Relaxed structures: Zr3CN2

Films of Zr3CN2 with (10-10) faces were cut to different thicknesses. Each has the bulk's composition, and bare surfaces. Indices refer to the conventional cell of the ordered crystal (P-3m1). On the cubic axes of the simpler crystal in which C and N aren't told apart, (10-10) is of the type {211}. The in-plane lattice was held at the bulk's, and all atoms relaxed.

Zr3CN2 (P-3m1), relaxed in PBEsol (Quantum ESPRESSO):
{"group": "P-3m1", "cell": {"a": 3.252, "c": 7.938}, "sites": [["C", "1a", 0, 0, 0], ["N", "2d", "1/3", "2/3", 0.3386], ["Zr", "1b", 0, 0, 0.5], ["Zr", "2d", "1/3", "2/3", 0.8344]]}

The (10-10) surface of Zr3CN2 (P-3m1), 5.6 Å film, relaxed in PBEsol (Quantum ESPRESSO):
12
Lattice="3.2521 0 0 0 7.9378 0 0 0 17.6973" pbc="T T F"
Zr 0 6.543 6.733
N 0 2.788 6.753
Zr 1.626 3.803 7.423
C 1.626 7.773 7.437
Zr 0 1.304 8.225
N 0 5.301 8.407
N 1.626 2.637 9.29
Zr 1.626 6.634 9.473
C 0 0.165 10.26
Zr 0 4.135 10.274
N 1.626 5.15 10.944
Zr 1.626 1.395 10.964

The (10-10) surface of Zr3CN2 (P-3m1), 8.5 Å film, relaxed in PBEsol (Quantum ESPRESSO):
18
Lattice="3.2521 0 0 0 7.9378 0 0 0 20.5157" pbc="T T F"
Zr 0 6.562 6.702
N 0 2.75 6.774
Zr 1.626 3.787 7.396
C 1.626 7.786 7.436
Zr 0 1.282 8.282
N 0 5.299 8.38
N 1.626 2.69 9.293
Zr 1.626 6.591 9.409
C 0 0 10.258
Zr 0 3.969 10.258
Zr 1.626 1.347 11.107
N 1.626 5.247 11.223
N 0 2.639 12.135
Zr 0 6.656 12.234
C 1.626 0.152 13.08
Zr 1.626 4.151 13.12
N 0 5.188 13.741
Zr 0 1.375 13.813

The (10-10) surface of Zr3CN2 (P-3m1), 11.3 Å film, relaxed in PBEsol (Quantum ESPRESSO):
24
Lattice="3.2521 0 0 0 7.9378 0 0 0 23.3341" pbc="T T F"
Zr 0 6.58 6.698
N 0 2.753 6.783
Zr 1.626 3.799 7.382
C 1.626 7.799 7.429
Zr 0 1.296 8.308
N 0 5.29 8.38
N 1.626 2.686 9.298
Zr 1.626 6.601 9.396
Zr 0 3.968 10.236
C 0 0.004 10.264
Zr 1.626 1.31 11.172
N 1.626 5.241 11.216
N 0 2.697 12.119
Zr 0 6.628 12.162
Zr 1.626 3.969 13.098
C 1.626 7.934 13.07
Zr 0 1.337 13.938
N 0 5.252 14.037
N 1.626 2.648 14.955
Zr 1.626 6.642 15.026
C 0 0.139 15.905
Zr 0 4.139 15.953
Zr 1.626 1.358 16.637
N 1.626 5.185 16.551
